Relaxed structures: Pb3Sn3S4Se2

One point defect at a time was put into Pb3Sn3S4Se2: Se vacancy (next to 3 Pb and 3 Sn); Pb-on-Se antisite (next to 6 Sn); Pb vacancy (site 1 of 3). The perfect cell has 36 atoms. Its lattice was held, and the atoms relaxed.

Pb3Sn3S4Se2 (P3m1), relaxed in r2SCAN (our DFT code):
{"group": "P3m1", "cell": {"a": 4.207, "c": 20.915}, "sites": [["Pb", "1a", 0, 0, 0.5036], ["Pb", "1b", "1/3", "2/3", 0.1689], ["Pb", "1c", "2/3", "1/3", 0.3362], ["S", "1a", 0, 0, 0.2428], ["S", "1a", 0, 0, 0.7472], ["S", "1b", "1/3", "2/3", 0.4103], ["S", "1c", "2/3", "1/3", 0.0749], ["Se", "1b", "1/3", "2/3", 0.9119], ["Se", "1c", "2/3", "1/3", 0.5851], ["Sn", "1a", 0, 0, 0.0058], ["Sn", "1b", "1/3", "2/3", 0.6779], ["Sn", "1c", "2/3", "1/3", 0.8354]]}

Pb3Sn3S4Se2 (P3m1), relaxed in N12 (VASP):
{"group": "P3m1", "cell": {"a": 4.179, "c": 20.754}, "sites": [["Pb", "1a", 0, 0, 0.4965], ["Pb", "1b", "1/3", "2/3", 0.6638], ["Pb", "1c", "2/3", "1/3", 0.8311], ["S", "1a", 0, 0, 0.253], ["S", "1a", 0, 0, 0.7573], ["S", "1b", "1/3", "2/3", 0.9251], ["S", "1c", "2/3", "1/3", 0.5898], ["Se", "1b", "1/3", "2/3", 0.4149], ["Se", "1c", "2/3", "1/3", 0.0881], ["Sn", "1a", 0, 0, 0.9941], ["Sn", "1b", "1/3", "2/3", 0.1646], ["Sn", "1c", "2/3", "1/3", 0.3219]]}

A neutral Se vacancy (next to 3 Pb and 3 Sn) in Pb3Sn3S4Se2 (P3m1), 36-atom cell, relaxed in r2SCAN (our DFT code) (doubtful: the cells may differ in a second way, such as a distortion that only some of them made, so their differences needn't come from the stated change):
{"group": "P31m", "cell": {"a": 7.286, "c": 20.915}, "sites": [["Pb", "1a", 0, 0, 0.3299], ["Pb", "2b", "1/3", "2/3", 0.3307], ["Pb", "3c", 0, 0.282, 0.4957], ["Pb", "3c", 0, 0.6586, 0.1653], ["S", "1a", 0, 0, 0.0754], ["S", "2b", "1/3", "2/3", 0.0871], ["S", "3c", 0, 0.347, 0.2501], ["S", "3c", 0, 0.4084, 0.7475], ["S", "3c", 0, 0.68, 0.4146], ["Se", "2b", "1/3", "2/3", 0.5962], ["Se", "3c", 0, 0.6858, 0.9201], ["Sn", "1a", 0, 0, 0.8464], ["Sn", "2b", "1/3", "2/3", 0.8228], ["Sn", "3c", 0, 0.3243, 0.0034], ["Sn", "3c", 0, 0.6746, 0.6651]]}

A neutral Se vacancy (next to 3 Pb and 3 Sn) in Pb3Sn3S4Se2 (P3m1), 36-atom cell, relaxed in PBEsol (our DFT code):
{"group": "P31m", "cell": {"a": 7.206, "c": 20.406}, "sites": [["Pb", "1a", 0, 0, 0.3355], ["Pb", "2b", "1/3", "2/3", 0.3333], ["Pb", "3c", 0, 0.3024, 0.5011], ["Pb", "3c", 0, 0.664, 0.1661], ["S", "1a", 0, 0, 0.0776], ["S", "2b", "1/3", "2/3", 0.0799], ["S", "3c", 0, 0.3329, 0.2484], ["S", "3c", 0, 0.3776, 0.7469], ["S", "3c", 0, 0.6629, 0.4175], ["Se", "2b", "1/3", "2/3", 0.5909], ["Se", "3c", 0, 0.6794, 0.9142], ["Sn", "1a", 0, 0, 0.8346], ["Sn", "2b", "1/3", "2/3", 0.8279], ["Sn", "3c", 0, 0.333, 0.0026], ["Sn", "3c", 0, 0.6755, 0.6697]]}

A neutral Se vacancy (next to 3 Pb and 3 Sn) in Pb3Sn3S4Se2 (P3m1), 36-atom cell, relaxed in N12 (VASP) (doubtful: the cells may differ in a second way, such as a distortion that only some of them made, so their differences needn't come from the stated change):
{"group": "P31m", "cell": {"a": 7.238, "c": 20.754}, "sites": [["Pb", "1a", 0, 0, 0.3315], ["Pb", "2b", "1/3", "2/3", 0.3304], ["Pb", "3c", 0, 0.2833, 0.4963], ["Pb", "3c", 0, 0.6573, 0.1652], ["S", "1a", 0, 0, 0.0755], ["S", "2b", "1/3", "2/3", 0.0868], ["S", "3c", 0, 0.3459, 0.2502], ["S", "3c", 0, 0.4067, 0.747], ["S", "3c", 0, 0.6794, 0.4153], ["Se", "2b", "1/3", "2/3", 0.596], ["Se", "3c", 0, 0.6841, 0.9196], ["Sn", "1a", 0, 0, 0.8463], ["Sn", "2b", "1/3", "2/3", 0.8222], ["Sn", "3c", 0, 0.3228, 0.0032], ["Sn", "3c", 0, 0.6758, 0.6654]]}

A neutral Pb-on-Se antisite (next to 6 Sn) in Pb3Sn3S4Se2 (P3m1), 36-atom cell, spin-polarized, relaxed in r2SCAN (our DFT code):
{"group": "P31m", "cell": {"a": 7.286, "c": 20.915}, "sites": [["Pb", "1a", 0, 0, 0.1727], ["Pb", "1a", 0, 0, 0.9042], ["Pb", "2b", "1/3", "2/3", 0.1708], ["Pb", "3c", 0, 0.3328, 0.3369], ["Pb", "3c", 0, 0.6672, 0.5027], ["S", "1a", 0, 0, 0.4128], ["S", "2b", "1/3", "2/3", 0.4103], ["S", "3c", 0, 0.313, 0.0803], ["S", "3c", 0, 0.6537, 0.2453], ["S", "3c", 0, 0.6696, 0.743], ["Se", "2b", "1/3", "2/3", 0.9077], ["Se", "3c", 0, 0.3324, 0.5842], ["Sn", "1a", 0, 0, 0.6806], ["Sn", "2b", "1/3", "2/3", 0.6735], ["Sn", "3c", 0, 0.3603, 0.8332], ["Sn", "3c", 0, 0.6999, 0.0094]]}

A neutral Pb-on-Se antisite (next to 6 Sn) in Pb3Sn3S4Se2 (P3m1), 36-atom cell, spin-polarized, relaxed in PBEsol (our DFT code):
{"group": "P31m", "cell": {"a": 7.206, "c": 20.406}, "sites": [["Pb", "1a", 0, 0, 0.1655], ["Pb", "1a", 0, 0, 0.9115], ["Pb", "2b", "1/3", "2/3", 0.1664], ["Pb", "3c", 0, 0.3327, 0.3326], ["Pb", "3c", 0, 0.6658, 0.4991], ["S", "1a", 0, 0, 0.4147], ["S", "2b", "1/3", "2/3", 0.4138], ["S", "3c", 0, 0.3333, 0.0803], ["S", "3c", 0, 0.6647, 0.2474], ["S", "3c", 0, 0.6687, 0.7486], ["Se", "2b", "1/3", "2/3", 0.915], ["Se", "3c", 0, 0.3311, 0.588], ["Sn", "1a", 0, 0, 0.6777], ["Sn", "2b", "1/3", "2/3", 0.6727], ["Sn", "3c", 0, 0.3461, 0.8306], ["Sn", "3c", 0, 0.6716, 0.005]]}

A neutral Pb-on-Se antisite (next to 6 Sn) in Pb3Sn3S4Se2 (P3m1), 36-atom cell, spin-polarized, relaxed in N12 (VASP):
{"group": "P31m", "cell": {"a": 7.238, "c": 20.754}, "sites": [["Pb", "1a", 0, 0, 0.173], ["Pb", "1a", 0, 0, 0.8976], ["Pb", "2b", "1/3", "2/3", 0.1713], ["Pb", "3c", 0, 0.333, 0.337], ["Pb", "3c", 0, 0.6669, 0.5023], ["S", "1a", 0, 0, 0.4123], ["S", "2b", "1/3", "2/3", 0.4105], ["S", "3c", 0, 0.3126, 0.0815], ["S", "3c", 0, 0.6539, 0.2456], ["S", "3c", 0, 0.6688, 0.743], ["Se", "2b", "1/3", "2/3", 0.9089], ["Se", "3c", 0, 0.332, 0.5841], ["Sn", "1a", 0, 0, 0.6818], ["Sn", "2b", "1/3", "2/3", 0.6724], ["Sn", "3c", 0, 0.3742, 0.8329], ["Sn", "3c", 0, 0.7119, 0.0099]]}

A neutral Pb vacancy (site 1 of 3) in Pb3Sn3S4Se2 (P3m1), 36-atom cell, relaxed in r2SCAN (our DFT code) (doubtful: the cells may differ in a second way, such as a distortion that only some of them made, so their differences needn't come from the stated change):
{"group": "P31m", "cell": {"a": 7.286, "c": 20.915}, "sites": [["Pb", "2b", "1/3", "2/3", 0.1619], ["Pb", "3c", 0, 0.3292, 0.3227], ["Pb", "3c", 0, 0.6654, 0.4936], ["S", "1a", 0, 0, 0.4241], ["S", "2b", "1/3", "2/3", 0.4193], ["S", "3c", 0, 0.3601, 0.0752], ["S", "3c", 0, 0.6524, 0.2504], ["S", "3c", 0, 0.6806, 0.7566], ["Se", "1a", 0, 0, 0.9062], ["Se", "2b", "1/3", "2/3", 0.9175], ["Se", "3c", 0, 0.3379, 0.5967], ["Sn", "1a", 0, 0, 0.6764], ["Sn", "2b", "1/3", "2/3", 0.6718], ["Sn", "3c", 0, 0.324, 0.831], ["Sn", "3c", 0, 0.6569, 0.0033]]}

A neutral Pb vacancy (site 1 of 3) in Pb3Sn3S4Se2 (P3m1), 36-atom cell, relaxed in PBEsol (our DFT code):
{"group": "P31m", "cell": {"a": 7.206, "c": 20.406}, "sites": [["Pb", "2b", "1/3", "2/3", 0.1646], ["Pb", "3c", 0, 0.3288, 0.3254], ["Pb", "3c", 0, 0.6651, 0.4957], ["S", "1a", 0, 0, 0.4225], ["S", "2b", "1/3", "2/3", 0.4165], ["S", "3c", 0, 0.3498, 0.0742], ["S", "3c", 0, 0.6519, 0.2489], ["S", "3c", 0, 0.6691, 0.754], ["Se", "1a", 0, 0, 0.9098], ["Se", "2b", "1/3", "2/3", 0.9147], ["Se", "3c", 0, 0.3332, 0.5943], ["Sn", "1a", 0, 0, 0.6751], ["Sn", "2b", "1/3", "2/3", 0.6746], ["Sn", "3c", 0, 0.3319, 0.8319], ["Sn", "3c", 0, 0.6665, 0.0047]]}

A neutral Pb vacancy (site 1 of 3) in Pb3Sn3S4Se2 (P3m1), 36-atom cell, relaxed in N12 (VASP) (doubtful: the cells may differ in a second way, such as a distortion that only some of them made, so their differences needn't come from the stated change):
{"group": "P31m", "cell": {"a": 7.238, "c": 20.754}, "sites": [["Pb", "2b", "1/3", "2/3", 0.1609], ["Pb", "3c", 0, 0.3292, 0.3221], ["Pb", "3c", 0, 0.6658, 0.4928], ["S", "1a", 0, 0, 0.4237], ["S", "2b", "1/3", "2/3", 0.4196], ["S", "3c", 0, 0.3629, 0.0752], ["S", "3c", 0, 0.6515, 0.2506], ["S", "3c", 0, 0.6833, 0.7581], ["Se", "1a", 0, 0, 0.9082], ["Se", "2b", "1/3", "2/3", 0.919], ["Se", "3c", 0, 0.3402, 0.5967], ["Sn", "1a", 0, 0, 0.6761], ["Sn", "2b", "1/3", "2/3", 0.6709], ["Sn", "3c", 0, 0.3192, 0.8308], ["Sn", "3c", 0, 0.6541, 0.0026]]}
